Relaxed structures: Nb12WO33

Biaxial strain was applied to Nb12WO33 in the (100) plane. Positive strain is tensile. Indices refer to the conventional cell of the ordered crystal (C2). The atoms and the rest of the lattice relaxed, so that the only stress is the imposed one.

Nb12WO33 (C2), relaxed in HSE06:
{"group": "C2", "cell": {"a": 22.358, "b": 3.81, "c": 17.779, "beta": 123.4}, "sites": [["Nb", "4c", 0.0342, 0.4992, 0.2861], ["Nb", "4c", 0.0829, 0.5381, 0.6186], ["Nb", "4c", 0.1316, 0.0027, 0.2337], ["Nb", "4c", 0.134, 0.4899, 0.9542], ["Nb", "4c", 0.2004, 0.4977, 0.5251], ["Nb", "4c", 0.2479, 0.9955, 0.1382], ["O", "2b", 0, 0.5091, 0.5], ["O", "4c", 0.0245, 0.5017, 0.674], ["O", "4c", 0.0352, 0.9989, 0.0988], ["O", "4c", 0.0494, 0.9988, 0.271], ["O", "4c", 0.0503, 0.4956, 0.8443], ["O", "4c", 0.0714, 0.4958, 0.0118], ["O", "4c", 0.0899, 0.0072, 0.6304], ["O", "4c", 0.1058, 0.4996, 0.2329], ["O", "4c", 0.1214, 0.4978, 0.4041], ["O", "4c", 0.1482, 0.5011, 0.5749], ["O", "4c", 0.1503, 0.9942, 0.991], ["O", "4c", 0.175, 0.5008, 0.7502], ["O", "4c", 0.1799, 0.9964, 0.1777], ["O", "4c", 0.1964, 0.4952, 0.9177], ["O", "4c", 0.207, 0.9984, 0.3493], ["O", "4c", 0.2218, 0.998, 0.5192], ["O", "4c", 0.2244, 0.495, 0.1032], ["W", "2a", 0, 0.7458, 0]]}

Nb12WO33 (C2), relaxed in PBEsol:
{"group": "C2", "cell": {"a": 22.38, "b": 3.817, "c": 17.796, "beta": 123.4}, "sites": [["Nb", "4c", 0.0345, 0.5005, 0.2858], ["Nb", "4c", 0.0831, 0.5304, 0.6191], ["Nb", "4c", 0.1306, 0.0042, 0.2327], ["Nb", "4c", 0.1339, 0.4893, 0.9551], ["Nb", "4c", 0.2012, 0.4985, 0.5257], ["Nb", "4c", 0.2474, 0.9949, 0.1374], ["O", "2b", 0, 0.5076, 0.5], ["O", "4c", 0.0245, 0.5023, 0.6739], ["O", "4c", 0.0341, 0.0016, 0.0989], ["O", "4c", 0.0495, 0.9999, 0.2703], ["O", "4c", 0.0497, 0.4958, 0.8444], ["O", "4c", 0.0722, 0.4936, 0.0135], ["O", "4c", 0.0906, 0.008, 0.6316], ["O", "4c", 0.1053, 0.5011, 0.2318], ["O", "4c", 0.1221, 0.4986, 0.4036], ["O", "4c", 0.1483, 0.5013, 0.5753], ["O", "4c", 0.1498, 0.9934, 0.9912], ["O", "4c", 0.1748, 0.5004, 0.7504], ["O", "4c", 0.1793, 0.997, 0.1765], ["O", "4c", 0.1971, 0.495, 0.9189], ["O", "4c", 0.2065, 0.9992, 0.3494], ["O", "4c", 0.222, 0.9988, 0.5193], ["O", "4c", 0.2239, 0.4946, 0.1026], ["W", "2a", 0, 0.746, 0]]}

Nb12WO33 (C2), relaxed in r2SCAN:
{"group": "C2", "cell": {"a": 22.436, "b": 3.822, "c": 17.835, "beta": 123.41}, "sites": [["Nb", "4c", 0.035, 0.5002, 0.2866], ["Nb", "4c", 0.0828, 0.5334, 0.619], ["Nb", "4c", 0.1311, 0.004, 0.2324], ["Nb", "4c", 0.1333, 0.4892, 0.9544], ["Nb", "4c", 0.2011, 0.4978, 0.5262], ["Nb", "4c", 0.2481, 0.995, 0.1376], ["O", "2b", 0, 0.5081, 0.5], ["O", "4c", 0.0239, 0.5023, 0.6734], ["O", "4c", 0.0337, 0.0005, 0.0984], ["O", "4c", 0.0496, 0.9997, 0.2707], ["O", "4c", 0.0497, 0.4956, 0.8442], ["O", "4c", 0.0722, 0.4945, 0.0139], ["O", "4c", 0.0901, 0.0078, 0.6313], ["O", "4c", 0.1055, 0.5007, 0.2314], ["O", "4c", 0.1225, 0.4983, 0.4037], ["O", "4c", 0.1477, 0.5011, 0.5747], ["O", "4c", 0.1494, 0.9937, 0.9908], ["O", "4c", 0.1748, 0.5005, 0.7503], ["O", "4c", 0.1793, 0.997, 0.1761], ["O", "4c", 0.1969, 0.4951, 0.9189], ["O", "4c", 0.2067, 0.9989, 0.3489], ["O", "4c", 0.2219, 0.9983, 0.5196], ["O", "4c", 0.2244, 0.4948, 0.1029], ["W", "2a", 0, 0.7454, 0]]}

Nb12WO33 (C2), -1% biaxial strain in the (100) plane, relaxed in HSE06:
{"group": "C2", "cell": {"a": 22.503, "b": 3.771, "c": 17.599, "beta": 123.01}, "sites": [["Nb", "4c", 0.034, 0.5056, 0.2858], ["Nb", "4c", 0.0828, 0.4704, 0.6182], ["Nb", "4c", 0.1328, 0.0083, 0.2342], ["Nb", "4c", 0.1333, 0.4949, 0.9537], ["Nb", "4c", 0.1997, 0.5042, 0.5243], ["Nb", "4c", 0.2487, 0.9981, 0.1386], ["O", "2b", 0, 0.4898, 0.5], ["O", "4c", 0.0231, 0.502, 0.6722], ["O", "4c", 0.0354, 0.006, 0.099], ["O", "4c", 0.0501, 0.0052, 0.2711], ["O", "4c", 0.0505, 0.5017, 0.8433], ["O", "4c", 0.0712, 0.4996, 0.0113], ["O", "4c", 0.0901, 0.9932, 0.633], ["O", "4c", 0.1059, 0.506, 0.2325], ["O", "4c", 0.1218, 0.5048, 0.404], ["O", "4c", 0.1474, 0.5007, 0.5745], ["O", "4c", 0.1502, 0.9983, 0.991], ["O", "4c", 0.1751, 0.4958, 0.7498], ["O", "4c", 0.18, 0.0019, 0.1767], ["O", "4c", 0.196, 0.5002, 0.9176], ["O", "4c", 0.208, 0.0055, 0.3493], ["O", "4c", 0.2222, 0.0044, 0.5195], ["O", "4c", 0.2242, 0.4989, 0.1025], ["W", "2a", 0, 0.7485, 0]]}

Nb12WO33 (C2), -1% biaxial strain in the (100) plane, relaxed in PBEsol:
{"group": "C2", "cell": {"a": 22.554, "b": 3.77, "c": 17.634, "beta": 123.05}, "sites": [["Nb", "4c", 0.0348, 0.5037, 0.286], ["Nb", "4c", 0.0828, 0.4983, 0.6189], ["Nb", "4c", 0.132, 0.0066, 0.2328], ["Nb", "4c", 0.1329, 0.4919, 0.9541], ["Nb", "4c", 0.2005, 0.5021, 0.5254], ["Nb", "4c", 0.2485, 0.996, 0.1378], ["O", "2b", 0, 0.4987, 0.5], ["O", "4c", 0.0229, 0.5021, 0.6722], ["O", "4c", 0.0346, 0.0066, 0.099], ["O", "4c", 0.0496, 0.4992, 0.8432], ["O", "4c", 0.0506, 0.0033, 0.2703], ["O", "4c", 0.072, 0.4944, 0.0127], ["O", "4c", 0.0908, 0.9995, 0.6349], ["O", "4c", 0.1053, 0.5045, 0.2311], ["O", "4c", 0.1225, 0.5025, 0.4036], ["O", "4c", 0.147, 0.5011, 0.5744], ["O", "4c", 0.1499, 0.9951, 0.9913], ["O", "4c", 0.1752, 0.4978, 0.7496], ["O", "4c", 0.1792, 0.9993, 0.1751], ["O", "4c", 0.1963, 0.4972, 0.9181], ["O", "4c", 0.2079, 0.0033, 0.3492], ["O", "4c", 0.2226, 0.0024, 0.5197], ["O", "4c", 0.2235, 0.4962, 0.1016], ["W", "2a", 0, 0.745, 0]]}

Nb12WO33 (C2), -1% biaxial strain in the (100) plane, relaxed in r2SCAN:
{"group": "C2", "cell": {"a": 22.587, "b": 3.785, "c": 17.657, "beta": 123.03}, "sites": [["Nb", "4c", 0.0351, 0.5039, 0.2865], ["Nb", "4c", 0.0826, 0.495, 0.6188], ["Nb", "4c", 0.1322, 0.0068, 0.2326], ["Nb", "4c", 0.1324, 0.492, 0.9538], ["Nb", "4c", 0.2005, 0.5022, 0.5257], ["Nb", "4c", 0.249, 0.9965, 0.1378], ["O", "2b", 0, 0.4976, 0.5], ["O", "4c", 0.023, 0.5022, 0.6725], ["O", "4c", 0.0338, 0.0053, 0.0985], ["O", "4c", 0.0494, 0.4994, 0.8435], ["O", "4c", 0.0505, 0.0034, 0.2709], ["O", "4c", 0.0721, 0.4962, 0.0137], ["O", "4c", 0.0903, 0.9987, 0.6336], ["O", "4c", 0.1055, 0.5045, 0.2309], ["O", "4c", 0.1226, 0.5027, 0.4038], ["O", "4c", 0.147, 0.5011, 0.5744], ["O", "4c", 0.1495, 0.9958, 0.9908], ["O", "4c", 0.1752, 0.4977, 0.7496], ["O", "4c", 0.1791, 0.9997, 0.1748], ["O", "4c", 0.196, 0.4978, 0.9181], ["O", "4c", 0.2077, 0.0035, 0.3489], ["O", "4c", 0.2223, 0.0025, 0.5198], ["O", "4c", 0.2241, 0.4968, 0.1021], ["W", "2a", 0, 0.7454, 0]]}

Nb12WO33 (C2), -0.5% biaxial strain in the (100) plane, relaxed in HSE06:
{"group": "C2", "cell": {"a": 22.428, "b": 3.79, "c": 17.688, "beta": 123.2}, "sites": [["Nb", "4c", 0.0341, 0.4994, 0.286], ["Nb", "4c", 0.0829, 0.5346, 0.6184], ["Nb", "4c", 0.1322, 0.0025, 0.234], ["Nb", "4c", 0.1336, 0.4901, 0.954], ["Nb", "4c", 0.2001, 0.4982, 0.5246], ["Nb", "4c", 0.2483, 0.9957, 0.1384], ["O", "2b", 0, 0.5089, 0.5], ["O", "4c", 0.0237, 0.5017, 0.6729], ["O", "4c", 0.0353, 0.9999, 0.099], ["O", "4c", 0.0497, 0.9991, 0.2711], ["O", "4c", 0.0505, 0.4959, 0.8437], ["O", "4c", 0.0713, 0.495, 0.0116], ["O", "4c", 0.09, 0.0074, 0.6316], ["O", "4c", 0.1058, 0.5, 0.2326], ["O", "4c", 0.1217, 0.4982, 0.4041], ["O", "4c", 0.1479, 0.5014, 0.5748], ["O", "4c", 0.1501, 0.994, 0.991], ["O", "4c", 0.1748, 0.5011, 0.7502], ["O", "4c", 0.1801, 0.9962, 0.1774], ["O", "4c", 0.1965, 0.495, 0.918], ["O", "4c", 0.2074, 0.9989, 0.3494], ["O", "4c", 0.222, 0.9985, 0.5194], ["O", "4c", 0.2243, 0.495, 0.1029], ["W", "2a", 0, 0.7452, 0]]}

Nb12WO33 (C2), -0.5% biaxial strain in the (100) plane, relaxed in PBEsol:
{"group": "C2", "cell": {"a": 22.476, "b": 3.789, "c": 17.723, "beta": 123.23}, "sites": [["Nb", "4c", 0.0348, 0.5032, 0.286], ["Nb", "4c", 0.0829, 0.5021, 0.619], ["Nb", "4c", 0.1314, 0.0064, 0.2327], ["Nb", "4c", 0.1333, 0.4916, 0.9544], ["Nb", "4c", 0.2008, 0.5014, 0.5256], ["Nb", "4c", 0.248, 0.996, 0.1375], ["O", "2b", 0, 0.5001, 0.5], ["O", "4c", 0.0235, 0.5019, 0.6728], ["O", "4c", 0.0345, 0.0053, 0.0989], ["O", "4c", 0.0496, 0.4987, 0.8436], ["O", "4c", 0.0501, 0.0028, 0.2703], ["O", "4c", 0.072, 0.4949, 0.0129], ["O", "4c", 0.0909, 0.0006, 0.6333], ["O", "4c", 0.1053, 0.5039, 0.2314], ["O", "4c", 0.1224, 0.5018, 0.4036], ["O", "4c", 0.1475, 0.5009, 0.5746], ["O", "4c", 0.1498, 0.9951, 0.9912], ["O", "4c", 0.1751, 0.4982, 0.7501], ["O", "4c", 0.1793, 0.9993, 0.1758], ["O", "4c", 0.1967, 0.4972, 0.9185], ["O", "4c", 0.2073, 0.0025, 0.3493], ["O", "4c", 0.2224, 0.0017, 0.5195], ["O", "4c", 0.2236, 0.4962, 0.1019], ["W", "2a", 0, 0.7464, 0]]}

Nb12WO33 (C2), -0.5% biaxial strain in the (100) plane, relaxed in r2SCAN:
{"group": "C2", "cell": {"a": 22.506, "b": 3.804, "c": 17.746, "beta": 123.22}, "sites": [["Nb", "4c", 0.035, 0.5003, 0.2866], ["Nb", "4c", 0.0827, 0.5299, 0.6189], ["Nb", "4c", 0.1316, 0.0037, 0.2325], ["Nb", "4c", 0.1329, 0.4895, 0.9541], ["Nb", "4c", 0.2008, 0.4986, 0.526], ["Nb", "4c", 0.2485, 0.9953, 0.1378], ["O", "2b", 0, 0.5081, 0.5], ["O", "4c", 0.0236, 0.5022, 0.6731], ["O", "4c", 0.0339, 0.0015, 0.0986], ["O", "4c", 0.0496, 0.496, 0.8439], ["O", "4c", 0.05, 0.9998, 0.2708], ["O", "4c", 0.072, 0.4939, 0.0136], ["O", "4c", 0.0903, 0.0077, 0.6323], ["O", "4c", 0.1056, 0.5009, 0.2313], ["O", "4c", 0.1224, 0.4988, 0.4038], ["O", "4c", 0.1476, 0.5013, 0.5748], ["O", "4c", 0.1494, 0.9935, 0.9909], ["O", "4c", 0.1749, 0.5009, 0.75], ["O", "4c", 0.1793, 0.9967, 0.1757], ["O", "4c", 0.1965, 0.495, 0.9186], ["O", "4c", 0.2071, 0.9995, 0.349], ["O", "4c", 0.2221, 0.9989, 0.5197], ["O", "4c", 0.2243, 0.4948, 0.1026], ["W", "2a", 0, 0.7447, 0]]}

Nb12WO33 (C2), +0.5% biaxial strain in the (100) plane, relaxed in HSE06:
{"group": "C2", "cell": {"a": 22.287, "b": 3.828, "c": 17.866, "beta": 123.58}, "sites": [["Nb", "4c", 0.034, 0.4992, 0.2859], ["Nb", "4c", 0.0831, 0.5418, 0.6186], ["Nb", "4c", 0.1312, 0.0028, 0.2338], ["Nb", "4c", 0.1345, 0.4892, 0.9545], ["Nb", "4c", 0.2006, 0.4978, 0.5249], ["Nb", "4c", 0.2474, 0.9952, 0.1381], ["O", "2b", 0, 0.5085, 0.5], ["O", "4c", 0.0245, 0.5029, 0.6739], ["O", "4c", 0.0352, 0.9973, 0.0988], ["O", "4c", 0.049, 0.9984, 0.2709], ["O", "4c", 0.0506, 0.4948, 0.8444], ["O", "4c", 0.0714, 0.4961, 0.0118], ["O", "4c", 0.0898, 0.0072, 0.6296], ["O", "4c", 0.1058, 0.4991, 0.2331], ["O", "4c", 0.1216, 0.4971, 0.404], ["O", "4c", 0.1484, 0.5022, 0.5749], ["O", "4c", 0.1501, 0.9941, 0.991], ["O", "4c", 0.1746, 0.5005, 0.7508], ["O", "4c", 0.1802, 0.9965, 0.1785], ["O", "4c", 0.197, 0.4949, 0.9185], ["O", "4c", 0.2066, 0.9976, 0.3493], ["O", "4c", 0.2216, 0.9978, 0.5191], ["O", "4c", 0.2245, 0.4948, 0.1036], ["W", "2a", 0, 0.7471, 0]]}

Nb12WO33 (C2), +0.5% biaxial strain in the (100) plane, relaxed in PBEsol:
{"group": "C2", "cell": {"a": 22.325, "b": 3.827, "c": 17.901, "beta": 123.6}, "sites": [["Nb", "4c", 0.0345, 0.5003, 0.286], ["Nb", "4c", 0.0832, 0.5325, 0.6192], ["Nb", "4c", 0.1304, 0.0041, 0.2327], ["Nb", "4c", 0.1342, 0.4891, 0.955], ["Nb", "4c", 0.2013, 0.4982, 0.5258], ["Nb", "4c", 0.2471, 0.9948, 0.1373], ["O", "2b", 0, 0.508, 0.5], ["O", "4c", 0.0245, 0.5029, 0.6738], ["O", "4c", 0.0345, 0.0007, 0.0989], ["O", "4c", 0.0492, 0.9996, 0.2701], ["O", "4c", 0.0499, 0.4954, 0.8444], ["O", "4c", 0.072, 0.4937, 0.0129], ["O", "4c", 0.0906, 0.0082, 0.6311], ["O", "4c", 0.1054, 0.5006, 0.2321], ["O", "4c", 0.1222, 0.498, 0.4035], ["O", "4c", 0.1482, 0.5018, 0.5749], ["O", "4c", 0.1498, 0.9934, 0.9912], ["O", "4c", 0.1746, 0.5006, 0.7507], ["O", "4c", 0.1796, 0.9969, 0.1772], ["O", "4c", 0.1975, 0.4948, 0.9191], ["O", "4c", 0.2064, 0.9985, 0.3494], ["O", "4c", 0.2218, 0.9984, 0.5191], ["O", "4c", 0.2239, 0.4946, 0.1028], ["W", "2a", 0, 0.7474, 0]]}

Nb12WO33 (C2), +0.5% biaxial strain in the (100) plane, relaxed in r2SCAN:
{"group": "C2", "cell": {"a": 22.36, "b": 3.843, "c": 17.924, "beta": 123.6}, "sites": [["Nb", "4c", 0.0349, 0.4998, 0.2866], ["Nb", "4c", 0.083, 0.5389, 0.6191], ["Nb", "4c", 0.1305, 0.004, 0.2324], ["Nb", "4c", 0.1338, 0.4884, 0.9547], ["Nb", "4c", 0.2014, 0.4978, 0.5263], ["Nb", "4c", 0.2476, 0.9947, 0.1374], ["O", "2b", 0, 0.5085, 0.5], ["O", "4c", 0.0245, 0.5029, 0.674], ["O", "4c", 0.0337, 0.9989, 0.0985], ["O", "4c", 0.0492, 0.999, 0.2706], ["O", "4c", 0.0497, 0.4948, 0.8446], ["O", "4c", 0.0721, 0.4948, 0.0138], ["O", "4c", 0.09, 0.0084, 0.6302], ["O", "4c", 0.1056, 0.4999, 0.2319], ["O", "4c", 0.1224, 0.4975, 0.4037], ["O", "4c", 0.1482, 0.5018, 0.575], ["O", "4c", 0.1495, 0.9934, 0.9908], ["O", "4c", 0.1747, 0.5004, 0.7506], ["O", "4c", 0.1794, 0.9967, 0.1769], ["O", "4c", 0.1972, 0.4947, 0.9191], ["O", "4c", 0.2062, 0.998, 0.3491], ["O", "4c", 0.2216, 0.998, 0.5194], ["O", "4c", 0.2245, 0.4944, 0.1033], ["W", "2a", 0, 0.747, 0]]}

Nb12WO33 (C2), +1% biaxial strain in the (100) plane, relaxed in HSE06:
{"group": "C2", "cell": {"a": 22.221, "b": 3.848, "c": 17.955, "beta": 123.78}, "sites": [["Nb", "4c", 0.0341, 0.4994, 0.286], ["Nb", "4c", 0.0832, 0.5434, 0.6187], ["Nb", "4c", 0.1307, 0.0036, 0.2337], ["Nb", "4c", 0.1349, 0.489, 0.9547], ["Nb", "4c", 0.2009, 0.4974, 0.5251], ["Nb", "4c", 0.2469, 0.9951, 0.1379], ["O", "2b", 0, 0.5085, 0.5], ["O", "4c", 0.0249, 0.5029, 0.6744], ["O", "4c", 0.0351, 0.996, 0.0986], ["O", "4c", 0.0487, 0.9983, 0.2709], ["O", "4c", 0.0507, 0.4947, 0.8448], ["O", "4c", 0.0715, 0.497, 0.0119], ["O", "4c", 0.0896, 0.006, 0.6286], ["O", "4c", 0.1058, 0.4987, 0.2332], ["O", "4c", 0.1216, 0.4969, 0.4039], ["O", "4c", 0.1485, 0.5019, 0.5747], ["O", "4c", 0.1503, 0.9946, 0.991], ["O", "4c", 0.1747, 0.4997, 0.751], ["O", "4c", 0.1803, 0.9972, 0.1791], ["O", "4c", 0.1972, 0.4954, 0.9184], ["O", "4c", 0.2062, 0.9972, 0.3493], ["O", "4c", 0.2214, 0.9976, 0.5189], ["O", "4c", 0.2247, 0.4951, 0.1038], ["W", "2a", 0, 0.7475, 0]]}

Nb12WO33 (C2), +1% biaxial strain in the (100) plane, relaxed in PBEsol:
{"group": "C2", "cell": {"a": 22.257, "b": 3.846, "c": 17.991, "beta": 123.79}, "sites": [["Nb", "4c", 0.0345, 0.5003, 0.2859], ["Nb", "4c", 0.0834, 0.5366, 0.6193], ["Nb", "4c", 0.1299, 0.0045, 0.2327], ["Nb", "4c", 0.1346, 0.4885, 0.9553], ["Nb", "4c", 0.2016, 0.4976, 0.5259], ["Nb", "4c", 0.2466, 0.9944, 0.1371], ["O", "2b", 0, 0.5077, 0.5], ["O", "4c", 0.0248, 0.5038, 0.6741], ["O", "4c", 0.0345, 0.9993, 0.0988], ["O", "4c", 0.0488, 0.9993, 0.27], ["O", "4c", 0.05, 0.4948, 0.8447], ["O", "4c", 0.072, 0.4942, 0.0129], ["O", "4c", 0.0904, 0.0083, 0.6303], ["O", "4c", 0.1056, 0.5001, 0.2325], ["O", "4c", 0.1223, 0.4974, 0.4034], ["O", "4c", 0.1484, 0.5024, 0.5749], ["O", "4c", 0.1498, 0.9933, 0.9911], ["O", "4c", 0.1746, 0.5002, 0.751], ["O", "4c", 0.1796, 0.9972, 0.1778], ["O", "4c", 0.1977, 0.4948, 0.9193], ["O", "4c", 0.2061, 0.9978, 0.3494], ["O", "4c", 0.2215, 0.9979, 0.5189], ["O", "4c", 0.2241, 0.4944, 0.1032], ["W", "2a", 0, 0.7483, 0]]}

Nb12WO33 (C2), +1% biaxial strain in the (100) plane, relaxed in r2SCAN:
{"group": "C2", "cell": {"a": 22.292, "b": 3.862, "c": 18.014, "beta": 123.79}, "sites": [["Nb", "4c", 0.0348, 0.4999, 0.2865], ["Nb", "4c", 0.0831, 0.5418, 0.6192], ["Nb", "4c", 0.1301, 0.0046, 0.2324], ["Nb", "4c", 0.1342, 0.488, 0.955], ["Nb", "4c", 0.2016, 0.4974, 0.5263], ["Nb", "4c", 0.2471, 0.9942, 0.1373], ["O", "2b", 0, 0.5079, 0.5], ["O", "4c", 0.0248, 0.5033, 0.6744], ["O", "4c", 0.0337, 0.9977, 0.0984], ["O", "4c", 0.0489, 0.9988, 0.2706], ["O", "4c", 0.0498, 0.4945, 0.845], ["O", "4c", 0.0721, 0.4954, 0.0139], ["O", "4c", 0.0898, 0.0078, 0.6294], ["O", "4c", 0.1057, 0.4996, 0.2322], ["O", "4c", 0.1224, 0.4972, 0.4036], ["O", "4c", 0.1484, 0.5018, 0.5749], ["O", "4c", 0.1495, 0.9936, 0.9909], ["O", "4c", 0.1746, 0.4996, 0.7509], ["O", "4c", 0.1795, 0.9972, 0.1774], ["O", "4c", 0.1975, 0.4949, 0.9193], ["O", "4c", 0.2059, 0.9976, 0.3491], ["O", "4c", 0.2214, 0.9977, 0.5192], ["O", "4c", 0.2247, 0.4944, 0.1036], ["W", "2a", 0, 0.7486, 0]]}

Nb12WO33 (C2), +1% biaxial strain in the (100) plane, other dimensions held, relaxed in HSE06:
{"group": "C2", "cell": {"a": 22.424, "b": 3.848, "c": 17.955, "beta": 123.65}, "sites": [["Nb", "4c", 0.0341, 0.4987, 0.2864], ["Nb", "4c", 0.0831, 0.5421, 0.6184], ["Nb", "4c", 0.1316, 0.0027, 0.2343], ["Nb", "4c", 0.1347, 0.4899, 0.9539], ["Nb", "4c", 0.2004, 0.4976, 0.5248], ["Nb", "4c", 0.2474, 0.9961, 0.1382], ["O", "2b", 0, 0.5094, 0.5], ["O", "4c", 0.0239, 0.5027, 0.6732], ["O", "4c", 0.0367, 0.9947, 0.0987], ["O", "4c", 0.049, 0.9977, 0.2713], ["O", "4c", 0.0513, 0.4944, 0.8439], ["O", "4c", 0.0704, 0.4987, 0.0095], ["O", "4c", 0.0893, 0.0051, 0.6288], ["O", "4c", 0.1061, 0.498, 0.2338], ["O", "4c", 0.1215, 0.4965, 0.4043], ["O", "4c", 0.1484, 0.5022, 0.5746], ["O", "4c", 0.1506, 0.9957, 0.9907], ["O", "4c", 0.1747, 0.5003, 0.7511], ["O", "4c", 0.1811, 0.9978, 0.18], ["O", "4c", 0.1969, 0.4964, 0.918], ["O", "4c", 0.2067, 0.9967, 0.3494], ["O", "4c", 0.2214, 0.9974, 0.519], ["O", "4c", 0.2246, 0.496, 0.1039], ["W", "2a", 0, 0.746, 0]]}

Nb12WO33 (C2), +1% biaxial strain in the (100) plane, other dimensions held, relaxed in PBEsol:
{"group": "C2", "cell": {"a": 22.471, "b": 3.846, "c": 17.991, "beta": 123.67}, "sites": [["Nb", "4c", 0.0344, 0.4997, 0.2861], ["Nb", "4c", 0.0832, 0.5332, 0.619], ["Nb", "4c", 0.1308, 0.004, 0.2334], ["Nb", "4c", 0.1346, 0.4901, 0.9545], ["Nb", "4c", 0.2011, 0.4981, 0.5255], ["Nb", "4c", 0.2469, 0.9957, 0.1375], ["O", "2b", 0, 0.5069, 0.5], ["O", "4c", 0.024, 0.5025, 0.6731], ["O", "4c", 0.0363, 0.9984, 0.0989], ["O", "4c", 0.0492, 0.9991, 0.2704], ["O", "4c", 0.0507, 0.4954, 0.8439], ["O", "4c", 0.0709, 0.4962, 0.0102], ["O", "4c", 0.0901, 0.0057, 0.6302], ["O", "4c", 0.1058, 0.4997, 0.233], ["O", "4c", 0.122, 0.4977, 0.4037], ["O", "4c", 0.1481, 0.5017, 0.5746], ["O", "4c", 0.1504, 0.995, 0.9909], ["O", "4c", 0.1746, 0.5, 0.751], ["O", "4c", 0.1804, 0.9981, 0.1787], ["O", "4c", 0.1974, 0.4963, 0.9186], ["O", "4c", 0.2067, 0.9978, 0.3496], ["O", "4c", 0.2216, 0.9982, 0.5189], ["O", "4c", 0.2239, 0.4958, 0.103], ["W", "2a", 0, 0.7463, 0]]}

Nb12WO33 (C2), +1% biaxial strain in the (100) plane, other dimensions held, relaxed in r2SCAN:
{"group": "C2", "cell": {"a": 22.5, "b": 3.862, "c": 18.014, "beta": 123.67}, "sites": [["Nb", "4c", 0.0347, 0.4995, 0.2866], ["Nb", "4c", 0.083, 0.5393, 0.6188], ["Nb", "4c", 0.131, 0.004, 0.233], ["Nb", "4c", 0.1342, 0.4892, 0.9543], ["Nb", "4c", 0.2011, 0.4976, 0.5258], ["Nb", "4c", 0.2474, 0.9954, 0.1376], ["O", "2b", 0, 0.5076, 0.5], ["O", "4c", 0.024, 0.5025, 0.6734], ["O", "4c", 0.0354, 0.9969, 0.0985], ["O", "4c", 0.0492, 0.9985, 0.2709], ["O", "4c", 0.0505, 0.4948, 0.8442], ["O", "4c", 0.0711, 0.4971, 0.0113], ["O", "4c", 0.0896, 0.0057, 0.6294], ["O", "4c", 0.1059, 0.4991, 0.2327], ["O", "4c", 0.1221, 0.4972, 0.4039], ["O", "4c", 0.1482, 0.5017, 0.5747], ["O", "4c", 0.15, 0.995, 0.9906], ["O", "4c", 0.1746, 0.4997, 0.7509], ["O", "4c", 0.1803, 0.998, 0.1783], ["O", "4c", 0.1971, 0.4962, 0.9186], ["O", "4c", 0.2064, 0.9974, 0.3493], ["O", "4c", 0.2215, 0.9977, 0.5192], ["O", "4c", 0.2245, 0.4956, 0.1035], ["W", "2a", 0, 0.7461, 0]]}
